Crystal record: Sc3Au2Zn (P4/mmm)

This crystal was built from Sc3Pt2In (P4/mmm) by replacing Pt by Au, then replacing In by Zn.

The geometry is from PBEsol (VASP, 450 eV cutoff) under symmetry constraints. Values from the machine-learned potential SevenNet-l3i5 and r2SCAN (VASP) follow a separate relaxation.

Computing times, on virtual CPUs of a shared AMD EPYC server
Method | k-points | One run
PBEsol (VASP) | 11×11×4 | 2.7 min on 1 CPU
r2SCAN (VASP) | 11×11×4 | 2.8 min on 4 CPUs
SevenNet-l3i5 | n/a | under 1 s on 1 CPU
One run is the wall time to compute the 6-atom cell from scratch, at fixed geometry with those k-points, plus any analysis of its bands, orbitals and charges, which differs between methods.

The density of states is a broadened average over interpolated bands, and can be 20% or more from the value at the Fermi level itself.

data_Sc3Au2Zn
_symmetry_space_group_name_H-M 'P4/mmm'
_symmetry_Int_Tables_number 123
_cell_length_a 3.349
_cell_length_b 3.349
_cell_length_c 9.933
_cell_angle_alpha 90
_cell_angle_beta 90
_cell_angle_gamma 90
loop_
_atom_site_label
_atom_site_fract_x
_atom_site_fract_y
_atom_site_fract_z
Sc1 0 0 0
Sc2 0 0 0.3375
Zn1 0.5 0.5 0.5
Au1 0.5 0.5 0.1726

Formation energy (eV/atom): PBEsol gives −0.682, SevenNet-l3i5 gives −0.671, r2SCAN gives −0.729
Volume per atom (Å³): PBEsol gives 18.57, SevenNet-l3i5 gives 19.69, r2SCAN gives 19.11
Bulk modulus (GPa): PBEsol gives 104, SevenNet-l3i5 gives 93
Density of states at E_F (states/eV per atom): PBEsol gives 0.78, r2SCAN gives 0.64
Shear modulus (GPa): PBEsol gives 41, SevenNet-l3i5 gives 25
Debye temperature from elasticity (K): PBEsol gives 272, SevenNet-l3i5 gives 213
Highest phonon at Γ (cm⁻¹): PBEsol gives 235, SevenNet-l3i5 gives 214

It has no band gap in PBEsol, and the states at the Fermi level are mainly Sc d.

At 0 K, PBEsol finds no imaginary vibration at the zone centre, though SevenNet-l3i5 finds a vibration that is very soft or unstable.